Relaxed structures: Y3RhZn2

In Y3RhZn2, every Rh atom was replaced by Co or Ir. Each began in the structure of Y3RhZn2, and the atoms and the lattice relaxed within its symmetry.

Y3RhZn2 (P4/mmm), relaxed in r2SCAN (VASP):
{"group": "P4/mmm", "cell": {"a": 3.508, "c": 10.566}, "sites": [["Rh", "1d", 0.5, 0.5, 0.5], ["Y", "1a", 0, 0, 0], ["Y", "2g", 0, 0, 0.3435], ["Zn", "2h", 0.5, 0.5, 0.1682]]}

Y3RhZn2 (P4/mmm), relaxed in MS-B86bl (VASP):
{"group": "P4/mmm", "cell": {"a": 3.526, "c": 10.59}, "sites": [["Rh", "1d", 0.5, 0.5, 0.5], ["Y", "1a", 0, 0, 0], ["Y", "2g", 0, 0, 0.3441], ["Zn", "2h", 0.5, 0.5, 0.1671]]}

Y3CoZn2 (P4/mmm), spin-polarized, relaxed in MS-B86bl (VASP):
{"group": "P4/mmm", "cell": {"a": 3.512, "c": 10.63}, "sites": [["Co", "1d", 0.5, 0.5, 0.5], ["Y", "1a", 0, 0, 0], ["Y", "2g", 0, 0, 0.3459], ["Zn", "2h", 0.5, 0.5, 0.1716]]}

Y3IrZn2 (P4/mmm), relaxed in r2SCAN (VASP):
{"group": "P4/mmm", "cell": {"a": 3.5, "c": 10.61}, "sites": [["Ir", "1d", 0.5, 0.5, 0.5], ["Y", "1a", 0, 0, 0], ["Y", "2g", 0, 0, 0.3443], ["Zn", "2h", 0.5, 0.5, 0.1667]]}

Y3IrZn2 (P4/mmm), relaxed in PBEsol (VASP):
{"group": "P4/mmm", "cell": {"a": 3.471, "c": 10.442}, "sites": [["Ir", "1d", 0.5, 0.5, 0.5], ["Y", "1a", 0, 0, 0], ["Y", "2g", 0, 0, 0.3444], ["Zn", "2h", 0.5, 0.5, 0.1667]]}

Y3IrZn2 (P4/mmm), relaxed in MS-B86bl (VASP):
{"group": "P4/mmm", "cell": {"a": 3.517, "c": 10.627}, "sites": [["Ir", "1d", 0.5, 0.5, 0.5], ["Y", "1a", 0, 0, 0], ["Y", "2g", 0, 0, 0.3457], ["Zn", "2h", 0.5, 0.5, 0.1659]]}
